Relaxed structures: LaBiAl2O6

In LaBiAl2O6 at 7.5 GPa, every Bi atom was replaced by Sc or Ti. Each began in the structure of LaBiAl2O6, and the atoms and the lattice relaxed at 7.5 GPa within its symmetry.

LaScAl2O6 (R32), at 7.5 GPa, relaxed in PBEsol (VASP):
{"group": "R32", "cell": {"a": 5.192, "c": 12.657}, "sites": [["Al", "6c", 0, 0, 0.2506], ["La", "3a", 0, 0, 0], ["O", "9d", 0, 0.4467, 0], ["O", "9e", 0, 0.5983, 0.5], ["Sc", "3b", 0, 0, 0.5]]}

LaTiAl2O6 (R32), at 7.5 GPa, spin-polarized, relaxed in PBEsol (VASP):
{"group": "R32", "cell": {"a": 5.156, "c": 12.733}, "sites": [["Al", "6c", 0, 0, 0.2514], ["La", "3a", 0, 0, 0], ["O", "9d", 0, 0.4468, 0], ["O", "9e", 0, 0.6083, 0.5], ["Ti", "3b", 0, 0, 0.5]]}
